Relaxed structures: AlB4P3As2

In AlB4P3As2, one P atom in 12 (site 1 of 3) was replaced by O, Ge or Sb. All runs used one cell of 40 atoms, in which the atoms and the lattice relaxed.

AlB4P3As2 (R3m), relaxed in SG4 (VASP):
{"group": "R3m", "cell": {"a": 3.359, "c": 42.367}, "sites": [["Al", "3a", 0, 0, 0.0004], ["As", "3a", 0, 0, 0.1497], ["As", "3a", 0, 0, 0.9423], ["B", "3a", 0, 0, 0.1987], ["B", "3a", 0, 0, 0.4063], ["B", "3a", 0, 0, 0.5922], ["B", "3a", 0, 0, 0.7999], ["P", "3a", 0, 0, 0.3601], ["P", "3a", 0, 0, 0.5463], ["P", "3a", 0, 0, 0.754]]}

AlB4P3As2 (R3m), relaxed in r2SCAN+D3(BJ) (our DFT code):
{"group": "R3m", "cell": {"a": 3.381, "c": 42.234}, "sites": [["Al", "3a", 0, 0, 0.9991], ["As", "3a", 0, 0, 0.0572], ["As", "3a", 0, 0, 0.8504], ["B", "3a", 0, 0, 0.2001], ["B", "3a", 0, 0, 0.4073], ["B", "3a", 0, 0, 0.5942], ["B", "3a", 0, 0, 0.8013], ["P", "3a", 0, 0, 0.2463], ["P", "3a", 0, 0, 0.4534], ["P", "3a", 0, 0, 0.6408]]}

O substituting for P (site 1 of 3) in AlB4P3As2 (R3m), 1 in 12, relaxed in r2SCAN (our DFT code):
40
Lattice="6.817 -0.0426 -0.0843 3.4454 -5.8824 -0.0843 -3.2452 1.8736 -14.0938" pbc="T T T"
Al 6.978 -4.022 -14.247
Al 1.84 -1.071 -14.163
P 3.558 -2.067 -13.122
P 0.093 -2.001 -13.068
P -1.562 0.914 -13.037
P 1.837 0.885 -13.031
B 3.585 -2.08 -11.156
B 0.151 -2.034 -11.089
B -1.539 0.897 -11.072
B 1.865 0.869 -11.072
P 5.283 -3.055 -10.512
P 1.864 -3.023 -10.487
P 3.604 -0.135 -10.541
P 0.156 -0.086 -10.428
B 5.3 -3.071 -8.558
B 3.642 -0.157 -8.63
B 1.866 -3.025 -8.511
B 0.178 -0.093 -8.474
As 6.986 -4.121 -7.937
As 3.57 -4.008 -7.852
As 1.93 -1.028 -7.853
As 5.346 -1.141 -7.769
B 6.834 -4.872 -6.033
B 2.505 -0.521 -5.949
B 3.456 -3.942 -5.772
B 5.389 -1.165 -5.508
P 8.614 -5.057 -5.232
P 5.1 -4.892 -5.124
P 3.555 -1.969 -5.147
O 6.472 -1.791 -4.831
B 6.67 -1.905 -3.455
B 8.534 -4.9 -3.297
B 5.117 -4.901 -3.2
B 3.379 -1.979 -3.213
As 1.6 -2.871 -2.625
As 5.071 -2.944 -2.499
As 3.392 -0.012 -2.501
As -0.047 0.042 -2.415
Al 6.845 -5.899 -0.151
Al 8.461 -2.939 -0.221

O substituting for P (site 1 of 3) in AlB4P3As2 (R3m), 1 in 12, relaxed in PBEsol (our DFT code):
40
Lattice="6.7745 -0.0386 -0.0813 3.4207 -5.8476 -0.0813 -3.23 1.8648 -14.0756" pbc="T T T"
Al 6.925 -3.991 -14.236
Al 1.821 -1.06 -14.154
P 3.531 -2.054 -13.08
P 0.08 -1.983 -13.025
P -1.554 0.911 -12.999
P 1.822 0.884 -12.983
B 3.555 -2.066 -11.124
B 0.143 -2.019 -11.057
B -1.532 0.896 -11.043
B 1.849 0.868 -11.034
P 1.845 -3.002 -10.463
P 5.243 -3.032 -10.483
P 3.578 -0.13 -10.519
P 0.149 -0.083 -10.402
B 3.618 -0.153 -8.609
B 1.845 -3.002 -8.494
B 5.258 -3.046 -8.536
B 0.169 -0.089 -8.454
As 6.936 -4.09 -7.922
As 3.54 -3.981 -7.835
As 1.912 -1.019 -7.841
As 5.303 -1.126 -7.746
B 6.786 -4.834 -6.023
B 2.481 -0.518 -5.941
B 3.422 -3.913 -5.76
B 5.356 -1.156 -5.512
P 8.559 -5.024 -5.229
P 5.058 -4.857 -5.116
P 3.532 -1.958 -5.148
O 6.442 -1.784 -4.839
B 6.63 -1.892 -3.458
B 8.478 -4.867 -3.296
B 5.078 -4.869 -3.195
B 3.356 -1.966 -3.215
As 1.591 -2.856 -2.643
As 5.046 -2.924 -2.51
As 3.375 -0.013 -2.519
As -0.043 0.034 -2.429
Al 8.402 -2.915 -0.236
Al 3.384 -0.018 -0.084

O substituting for P (site 1 of 3) in AlB4P3As2 (R3m), 1 in 12, relaxed in r2SCAN+D3(BJ) (our DFT code):
40
Lattice="6.785 -0.044 -0.0833 3.4306 -5.8539 -0.0833 -3.2318 1.8659 -14.0409" pbc="T T T"
Al 6.945 -4.005 -14.197
Al 1.832 -1.064 -14.114
P 3.541 -2.056 -13.069
P 0.092 -1.99 -13.018
P -1.557 0.909 -12.986
P 1.824 0.883 -12.977
B 3.567 -2.07 -11.11
B 0.149 -2.023 -11.046
B -1.532 0.894 -11.027
B 1.855 0.865 -11.025
P 5.258 -3.04 -10.47
P 3.586 -0.134 -10.499
P 1.854 -3.007 -10.446
P 0.153 -0.085 -10.387
B 3.624 -0.156 -8.593
B 5.274 -3.055 -8.523
B 1.855 -3.008 -8.476
B 0.175 -0.092 -8.439
As 6.952 -4.099 -7.904
As 3.552 -3.988 -7.82
As 1.917 -1.023 -7.82
As 5.319 -1.135 -7.736
B 6.8 -4.843 -6.006
B 2.486 -0.519 -5.923
B 3.436 -3.921 -5.748
B 5.367 -1.163 -5.495
P 8.574 -5.033 -5.212
P 5.074 -4.867 -5.102
P 3.538 -1.961 -5.129
O 6.453 -1.79 -4.825
B 6.645 -1.901 -3.448
B 8.496 -4.879 -3.284
B 5.093 -4.878 -3.185
B 3.365 -1.971 -3.2
As 1.595 -2.858 -2.617
As 5.053 -2.929 -2.491
As 3.377 -0.014 -2.492
As -0.045 0.037 -2.408
Al 6.814 -5.871 -0.154
Al 8.423 -2.927 -0.225

Ge substituting for P (site 1 of 3) in AlB4P3As2 (R3m), 1 in 12, spin-polarized, relaxed in r2SCAN (our DFT code):
{"group": "R3m", "cell": {"a": 6.784, "c": 42.646}, "sites": [["Al", "3a", 0, 0, 0.5], ["Al", "9b", 0.0046, 0.5023, 0.5005], ["As", "3a", 0, 0, 0.4423], ["As", "3a", 0, 0, 0.65], ["As", "9b", 0.0014, 0.5007, 0.4429], ["As", "9b", 0.1681, 0.3361, 0.9831], ["B", "3a", 0, 0, 0.0947], ["B", "3a", 0, 0, 0.2988], ["B", "3a", 0, 0, 0.6987], ["B", "3a", 0, 0, 0.9066], ["B", "9b", 0.0002, 0.5001, 0.0923], ["B", "9b", 0.0003, 0.5002, 0.3], ["B", "9b", 0.1668, 0.3336, 0.239], ["B", "9b", 0.1714, 0.3429, 0.0316], ["Ge", "3a", 0, 0, 0.0466], ["P", "3a", 0, 0, 0.2535], ["P", "3a", 0, 0, 0.8608], ["P", "9b", 0, 0.5, 0.8594], ["P", "9b", 0.0005, 0.5002, 0.2542], ["P", "9b", 0.0034, 0.5017, 0.0462]]}

Ge substituting for P (site 1 of 3) in AlB4P3As2 (R3m), 1 in 12, spin-polarized, relaxed in PBEsol (our DFT code):
{"group": "R3m", "cell": {"a": 6.745, "c": 42.588}, "sites": [["Al", "3a", 0, 0, 0.9997], ["Al", "9b", 0.006, 0.503, 0.0001], ["As", "3a", 0, 0, 0.1501], ["As", "3a", 0, 0, 0.9418], ["As", "9b", 0.0015, 0.5008, 0.9423], ["As", "9b", 0.1681, 0.3363, 0.4832], ["B", "3a", 0, 0, 0.1988], ["B", "3a", 0, 0, 0.4072], ["B", "3a", 0, 0, 0.5946], ["B", "3a", 0, 0, 0.7989], ["B", "9b", 0.0002, 0.5001, 0.592], ["B", "9b", 0.0004, 0.5002, 0.8002], ["B", "9b", 0.1668, 0.3337, 0.7394], ["B", "9b", 0.1716, 0.3431, 0.5317], ["Ge", "3a", 0, 0, 0.5462], ["P", "3a", 0, 0, 0.3616], ["P", "3a", 0, 0, 0.7537], ["P", "9b", 0.0003, 0.5002, 0.3599], ["P", "9b", 0.0007, 0.5003, 0.7545], ["P", "9b", 0.0038, 0.5019, 0.5459]]}

Ge substituting for P (site 1 of 3) in AlB4P3As2 (R3m), 1 in 12, spin-polarized, relaxed in r2SCAN+D3(BJ) (our DFT code):
{"group": "R3m", "cell": {"a": 6.752, "c": 42.486}, "sites": [["Al", "3a", 0, 0, 0.4999], ["Al", "9b", 0.0049, 0.5024, 0.5003], ["As", "3a", 0, 0, 0.4422], ["As", "3a", 0, 0, 0.65], ["As", "9b", 0.0015, 0.5007, 0.4428], ["As", "9b", 0.1681, 0.3361, 0.9832], ["B", "3a", 0, 0, 0.0947], ["B", "3a", 0, 0, 0.2989], ["B", "3a", 0, 0, 0.6988], ["B", "3a", 0, 0, 0.9067], ["B", "9b", 0.0001, 0.5001, 0.0923], ["B", "9b", 0.0003, 0.5002, 0.3001], ["B", "9b", 0.1668, 0.3337, 0.2391], ["B", "9b", 0.1715, 0.3429, 0.0316], ["Ge", "3a", 0, 0, 0.0465], ["P", "3a", 0, 0, 0.2535], ["P", "3a", 0, 0, 0.8609], ["P", "9b", 0, 0.5, 0.8595], ["P", "9b", 0.0005, 0.5003, 0.2543], ["P", "9b", 0.0034, 0.5017, 0.0461]]}

Sb substituting for P (site 1 of 3) in AlB4P3As2 (R3m), 1 in 12, relaxed in r2SCAN (our DFT code):
{"group": "R3m", "cell": {"a": 6.848, "c": 42.642}, "sites": [["Al", "3a", 0, 0, 0.5008], ["Al", "9b", 0.0053, 0.5026, 0.5019], ["As", "3a", 0, 0, 0.4428], ["As", "3a", 0, 0, 0.6496], ["As", "9b", 0.0051, 0.5026, 0.444], ["As", "9b", 0.1692, 0.3384, 0.9821], ["B", "3a", 0, 0, 0.098], ["B", "3a", 0, 0, 0.298], ["B", "3a", 0, 0, 0.6983], ["B", "3a", 0, 0, 0.9066], ["B", "9b", 0.001, 0.5005, 0.2998], ["B", "9b", 0.0013, 0.5006, 0.0926], ["B", "9b", 0.1669, 0.3337, 0.2387], ["B", "9b", 0.1787, 0.3573, 0.0307], ["P", "3a", 0, 0, 0.2526], ["P", "3a", 0, 0, 0.8607], ["P", "9b", 0.0006, 0.5003, 0.2538], ["P", "9b", 0.0043, 0.5021, 0.0462], ["P", "9b", 0.1671, 0.3343, 0.1922], ["Sb", "3a", 0, 0, 0.0465]]}

Sb substituting for P (site 1 of 3) in AlB4P3As2 (R3m), 1 in 12, relaxed in PBEsol (our DFT code):
{"group": "R3m", "cell": {"a": 6.813, "c": 42.56}, "sites": [["Al", "3a", 0, 0, 0.4994], ["Al", "9b", 0.17, 0.3399, 0.8316], ["As", "3a", 0, 0, 0.3503], ["As", "3a", 0, 0, 0.5576], ["As", "9b", 0.005, 0.5025, 0.3513], ["As", "9b", 0.1695, 0.339, 0.8896], ["B", "3a", 0, 0, 0.0928], ["B", "3a", 0, 0, 0.3016], ["B", "3a", 0, 0, 0.702], ["B", "3a", 0, 0, 0.902], ["B", "9b", 0.0004, 0.5002, 0.0945], ["B", "9b", 0.0245, 0.5122, 0.3027], ["B", "9b", 0.1672, 0.3345, 0.2409], ["B", "9b", 0.1673, 0.3345, 0.0334], ["P", "3a", 0, 0, 0.1385], ["P", "3a", 0, 0, 0.7474], ["P", "9b", 0.001, 0.5005, 0.1409], ["P", "9b", 0.1671, 0.3341, 0.0794], ["P", "9b", 0.1686, 0.3371, 0.2873], ["Sb", "3a", 0, 0, 0.9536]]}

Sb substituting for P (site 1 of 3) in AlB4P3As2 (R3m), 1 in 12, relaxed in SG4 (VASP):
{"group": "R3m", "cell": {"a": 6.789, "c": 42.511}, "sites": [["Al", "3a", 0, 0, 0.4996], ["Al", "9b", 0.1708, 0.3417, 0.8317], ["As", "3a", 0, 0, 0.3503], ["As", "3a", 0, 0, 0.5577], ["As", "9b", 0.005, 0.5025, 0.3513], ["As", "9b", 0.1698, 0.3397, 0.8897], ["B", "3a", 0, 0, 0.0924], ["B", "3a", 0, 0, 0.3015], ["B", "3a", 0, 0, 0.7021], ["B", "3a", 0, 0, 0.9018], ["B", "9b", 0.0003, 0.5002, 0.0944], ["B", "9b", 0.0254, 0.5127, 0.3027], ["B", "9b", 0.1673, 0.3345, 0.2411], ["B", "9b", 0.1674, 0.3348, 0.0335], ["P", "3a", 0, 0, 0.1379], ["P", "3a", 0, 0, 0.7474], ["P", "9b", 0.0009, 0.5004, 0.1408], ["P", "9b", 0.1672, 0.3344, 0.0793], ["P", "9b", 0.1685, 0.3371, 0.2873], ["Sb", "3a", 0, 0, 0.9535]]}

Sb substituting for P (site 1 of 3) in AlB4P3As2 (R3m), 1 in 12, relaxed in r2SCAN+D3(BJ) (our DFT code):
{"group": "R3m", "cell": {"a": 6.817, "c": 42.48}, "sites": [["Al", "3a", 0, 0, 0.5007], ["Al", "9b", 0.0055, 0.5027, 0.5018], ["As", "3a", 0, 0, 0.4427], ["As", "3a", 0, 0, 0.6496], ["As", "9b", 0.0053, 0.5027, 0.444], ["As", "9b", 0.1692, 0.3383, 0.9821], ["B", "3a", 0, 0, 0.0981], ["B", "3a", 0, 0, 0.298], ["B", "3a", 0, 0, 0.6984], ["B", "3a", 0, 0, 0.9067], ["B", "9b", 0.0011, 0.5005, 0.2998], ["B", "9b", 0.0012, 0.5006, 0.0926], ["B", "9b", 0.1669, 0.3338, 0.2387], ["B", "9b", 0.1787, 0.3574, 0.0307], ["P", "3a", 0, 0, 0.2526], ["P", "3a", 0, 0, 0.8608], ["P", "9b", 0.0006, 0.5003, 0.2538], ["P", "9b", 0.0041, 0.5021, 0.0462], ["P", "9b", 0.1671, 0.3343, 0.1922], ["Sb", "3a", 0, 0, 0.0465]]}
